Crystal record: SbBPAs (Pmm2)

SbBPAs was modelled from InBPAs (Pmm2; itself made from GaAlP2 by substitution) by replacing In by Sb.

Our DFT code relaxed the cell in r2SCAN, with our DFT code's soft PAW datasets, plane waves to 500 eV, Gaussian smearing of 0.1 eV. A copy was also relaxed with PBEsol (our DFT code).

Computing times, on virtual CPUs of a shared AMD EPYC server
Method | k-points | One run
r2SCAN (our DFT code) | 11×11×7 | 67 s on 1 CPU
r2SCAN (VASP) | 11×11×7 | not given
PBEsol (our DFT code) | 11×11×7 | 44 s on 1 CPU
LAK (VASP) | 11×11×7 | not given
MS-PBEl (VASP) | 11×11×7 | not given
HSE06 (our DFT code) | 9×9×6 | 54 s on 4 CPUs
One run is the wall time to compute the 4-atom cell from scratch, at fixed geometry with those k-points, plus any analysis of its bands, orbitals and charges, which differs between methods.

The cell's proportions changed by 54% as it relaxed. A machine-learned potential finds that this structure, once disturbed, distorts and gains at least 46 meV per atom. The formation energy's elemental references include orthorhombic P. The plasma energy is the unscreened one, from the bands' slopes on the Fermi surface, which was sampled on a fine grid of its own, and not on the k-mesh. It is not the plasmon's energy, which is shifted by transitions between bands. Among metals that have been measured, Drude fits to optical data mostly come within 10% of such values for simple and noble metals. They are up to about 40% lower for transition metals and their compounds, and lower still for strongly correlated ones. The mean over directions is a root mean square. The product ρλ of resistivity and mean free path follows from the Fermi surface alone, which was sampled on a fine grid of its own, and not on the k-mesh. It assumes one mean free path λ for all electrons, and gives neither ρ nor λ by itself. The smaller it is, the less resistivity a thin film's or wire's surfaces add. As a guide to real films it is rough: among metals that have been measured, fits to resistivity against thickness match it for some, and are larger for most, at times tenfold. The mean over directions is a harmonic one.

The crystal is orthorhombic (Pmm2). Its primitive cell in extended XYZ format, in Å:
4
Lattice="3.5391 0 0 0 3.1325 0 0 0 7.8533" pbc="T T T"
B 0 0 0.287
P 0 1.566 1.38
As 1.77 0 6.923
Sb 1.77 1.566 3.19

At 0 K, PBEsol finds almost no stiffness against one strain. In r2SCAN it is unstable against its elements.

Formation energy (eV/atom): r2SCAN gives 0.083, PBEsol gives 0.110
Volume per atom (Å³): r2SCAN gives 21.77, PBEsol gives 20.73
Drude plasma energy (mean over directions), in eV: r2SCAN gives 4.35, PBEsol gives 4.41
Resistivity times mean free path, ρλ (mean over directions), in 10⁻¹⁶ Ω m²: r2SCAN gives 25.8, PBEsol gives 24.1

It has no band gap in r2SCAN, and the states at the Fermi level are mainly As p and Sb p. It has none in HSE06 either.